Magnetic moments of Rb4Mg3NiF12 (Cmmm)

The starting structure is that of K4MgCu3F12 (Cmmm), with Mg replaced by Ni, K replaced by Rb, and Cu replaced by Mg.

Method
VASP relaxed the atoms and the lattice in PBE+U, with PBE PAW potentials (F, Mg, Ni_pv, Rb_sv), a 520 eV cutoff, Gaussian smearing of 0.05 eV, U = 6.2 eV on Ni d and 3×3×6 k-points along the computed cell's own vectors. r2SCAN was run once at that geometry, with no U, from the same starting spins. The spins are collinear and spin–orbit coupling is left out, so no moment has an orbital part. An atom's moment is the part within a sphere round it, so the atoms' moments needn't add up to the cell's. In a test, such moments on V to Ni lay typically 0.2 to 0.4 μB from measured ordered moments.

Computing times, on virtual CPUs of a shared Intel Xeon server
Method | k-points | Work | Runs | Total CPU time
PBE+U (VASP) | 3×3×6 | 1 cell of 20 atoms, relaxed | 2 | 46 min
r2SCAN (VASP) | 3×3×6 | 1 cell of 20 atoms, fixed geometry | 1 | 86 min
A total includes any relaxation, mostly from another method's geometry, and further runs for band edges, spin states, other properties or references, whose cells and meshes can differ.

The PBE+U formation energy is against the pure elements, each relaxed by the same method but with no U on Ni. It includes the fitted corrections of Wang et al. (2021) that the Materials Project uses: −0.462 eV for each F and −2.541 eV for each Ni. In a test on known compounds, such values lay typically 0.05 eV per atom from measured enthalpies, and over 0.18 in one case of ten. It doesn't show whether the crystal is stable against other compounds.

Results
Property | Method and value
Net spin moment of the 20-atom cell | PBE+U gives 2.00 μB, r2SCAN gives 2.00 μB
Formation energy | PBE+U gives −3.306 eV/atom
Volume | PBE+U gives 14.03 Å³ per atom

In PBE+U the state given has parallel spins, and a gap at the computed k-points. Its spins started with sizes of 3 μB on Ni. The crystal was relaxed from a start with parallel spins. No other order was tried, so the true one is left open. The relaxation kept the symmetry of the atoms and their starting spins. Any distortions of under 0.02 Å were then averaged out.

Structure
The crystal is orthorhombic, Cmmm (No. 65), with a = 8.247 Å, b = 16.493 Å, c = 4.127 Å. These and the sites are of the conventional cell, and the computed one has 20 atoms.

Element | Site | Position | Spin moment in PBE+U (μB) | Spin moment in r2SCAN (μB)
F | 4g | 0.2511, 0, 0 | 0.02 | 0.03
F | 4e | 1/4, 1/4, 0 | 0.00 | 0.00
F | 4i | 0, 0.3754, 0 | 0.00 | 0.00
F | 4i | 0, 0.1259, 0 | 0.02 | 0.03
F | 2c | 0, 1/2, 1/2 | 0.00 | 0.00
F | 4j | 0, 0.2507, 1/2 | 0.00 | 0.00
F | 2d | 0, 0, 1/2 | 0.04 | 0.06
Mg | 4i | 0, 0.2510, 0 | 0.00 | 0.00
Mg | 2b | 0, 1/2, 0 | 0.00 | 0.00
Ni | 2a | 0, 0, 0 | 1.85 | 1.78
Rb | 8q | 0.2485, 0.1247, 1/2 | 0.00 | 0.00